Relaxed structures: TaNbMoSi6

The Nb and Mo atoms of TaNbMoSi6 were arranged in different patterns on the sites that they share. All patterns used one cell of 18 atoms with 4 of these sites, and the atoms and the lattice relaxed.

TaNbMoSi6 (P2221), P2221 order with 0% unlike pairs, relaxed in PBEsol (GPAW):
{"group": "P222_1", "cell": {"a": 6.541, "b": 8.156, "c": 4.729}, "sites": [["Mo", "2b", 0.3304, 0.5, 0], ["Nb", "2a", 0.334, 0, 0.5], ["Si", "2c", 0, 0.0897, 0.25], ["Si", "2c", 0, 0.4109, 0.25], ["Si", "4e", 0.3336, 0.1727, 0.0109], ["Si", "4e", 0.3356, 0.3354, 0.4906], ["Ta", "2c", 0, 0.25, 0.75]]}
